Magnetic moments of Gd2HfO5 (Cmcm)

The starting structure is Materials Project mp-754041.

VASP relaxed the atoms and the lattice in PBE+U, with PBE PAW potentials (O, Gd, Hf_pv), a 520 eV cutoff, Gaussian smearing of 0.05 eV, U = 6 eV on Gd f and 6×6×2 k-points along the computed cell's own vectors. The spins are collinear and spin–orbit coupling is left out, so no moment has an orbital part. An atom's moment is the part within a sphere round it, so the atoms' moments needn't add up to the cell's. In a test, a search of spin orders like the one below ended with antiparallel spins for three in four known antiferromagnets, and with parallel ones for seven in eight ferromagnets.

Computing times, on virtual CPUs of a shared Intel Xeon server
Method | k-points | Work | Runs | Total CPU time
PBE+U (VASP) | 6×6×2 | 1 cell of 16 atoms, relaxed | 5 | 8.6 h
A total includes any relaxation, mostly from another method's geometry, and further runs for band edges, spin states, other properties or references, whose cells and meshes can differ.

The PBE+U formation energy is against the pure elements, each relaxed by the same method. It includes the fitted corrections of Wang et al. (2021) that the Materials Project uses: −0.687 eV for each O. In a test on known compounds, such values lay typically 0.05 eV per atom from measured enthalpies, and over 0.18 in one case of ten. It doesn't show whether the crystal is stable against other compounds.

The crystal is orthorhombic (Cmcm). Its 16-atom cell in fractional coordinates:
a, b, c = 6.095, 6.095, 10.989 Å; α, β, γ = 90°, 90°, 140.22°
O 0.9508 0.0492 0.1199
O 0.9508 0.0492 0.3801
O 0.7118 0.2882 0.4091
O 0.7118 0.2882 0.0909
O 0.7284 0.2716 0.75
O 0.2716 0.7284 0.25
O 0.0492 0.9508 0.6199
O 0.0492 0.9508 0.8801
O 0.2882 0.7118 0.5909
O 0.2882 0.7118 0.9091
Gd 0.8607 0.1393 0.5674
Gd 0.8607 0.1393 0.9326
Gd 0.1393 0.8607 0.0674
Gd 0.1393 0.8607 0.4326
Hf 0.8253 0.1747 0.25
Hf 0.1747 0.8253 0.75

Spin moments in μB, in the same order of atoms:
PBE+U: 0.00 0.00 0.02 −0.02 0.00 0.00 0.00 0.00 −0.02 0.02 6.84 −6.84 6.84 −6.84 0.00 0.00

Net spin moment of the 16-atom cell: PBE+U gives 0.00 μB
Formation energy: PBE+U gives −3.926 eV/atom
Volume: PBE+U gives 16.32 Å³ per atom

In PBE+U the state given has antiparallel spins that cancel, and a gap at the computed k-points. Its spins started with sizes of 7 μB on Gd. The crystal was first relaxed from a start with parallel spins, and two other patterns of signs were then tried at that geometry. The lower lay 1 meV per atom of Gd below the first state, so it was relaxed in its turn and is the one given. The first had parallel spins, with a net moment of 28.00 μB for this cell. So small a difference leaves the true order open. The relaxation kept the symmetry of the atoms and their starting spins. Any distortions of under 0.02 Å were then averaged out.